Monoclinic BaCrMoO6 from first principles

BaCrMoO6 was modelled from CaCr2O6 (C2/m) by replacing 50% of the Cr by Mo in an ordered pattern, then replacing Ca by Ba.

PBEsol: plane-wave DFT (VASP), gave the structure
MACE-MPA-0: machine-learned potential, relaxed for itself

Computing times, on virtual CPUs of a shared Intel Xeon server
Method | k-points | One run
PBEsol (VASP) | 9×9×5 | not given
HSE06 (VASP) | 5×5×3 | not given
MACE-MPA-0 | n/a | under 1 s on 1 CPU
PBEsol+DMFT (w2dynamics) | 10×10×6 | 52 min on 8 CPUs
One run is the wall time to compute the 9-atom cell from scratch, at fixed geometry with those k-points, plus any analysis of its bands, orbitals and charges, which differs between methods. DMFT's k-points and times are for primitive cells, which can have fewer atoms, and one run covers its bands and all the iterations of its loop.

PBEsol often misses the gap of magnetic compounds like this one. The density of states is a broadened average over interpolated bands, and can be 20% or more from the value at the Fermi level itself. Bulk BaCrMoO6 was computed with parallel spins. At its relaxed geometry under PBEsol, one antiparallel start ends about 50 meV per magnetic atom higher, and no other order was tried.

Formation energy (eV/atom): PBEsol gives −2.214
Spin moment per atom (μB): PBEsol gives 0.22
Volume per atom (Å³): PBEsol gives 18.44, MACE-MPA-0 gives 19.91
Bulk modulus (GPa): MACE-MPA-0 gives 49
Density of states at E_F (states/eV per atom): PBEsol gives 0.42

It has no band gap in PBEsol, and the states at the Fermi level are mainly Cr d, Mo d and O p. r2SCAN in the program VASP has no result, as its relaxation didn't settle in 14 steps. r2SCAN-L in the program VASP has no result, as it failed a test of convergence. Dynamical mean-field theory (PBEsol+DMFT in w2dynamics; U = 5.7 eV and J = 0.7 eV on Cr d; U = 3.7 eV and J = 0.53 eV on Mo d; a static U of 8 eV on O p) describes the paramagnet at 600 K. Such results depend on U and J, and a gap is typically 0.6 eV off. The paramagnet is an insulator, whose states are 65% Mo and Cr d just below the gap and 75% just above. It has a gap of about 0.6 eV and unscreened d moments of up to 1.8 μB.

At 0 K, MACE-MPA-0 finds a vibration that is very soft or unstable.

Monoclinic, Cm (No. 8), with a = 11.991 Å, b = 3.903 Å, c = 7.244 Å, β = 101.7°
O 2a (0.8767, 0, 0.255), 2a (0.1298, 0, 0.741), 2a (0.7601, 0, 0.611), 2a (0.2474, 0, 0.404), 2a (0.6232, 0, 0.167), 2a (0.3679, 0, 0.840)
Ba 2a (0.9938, 0, 0.976)
Mo 2a (0.7519, 0, 0.339)
Cr 2a (0.2493, 0, 0.667)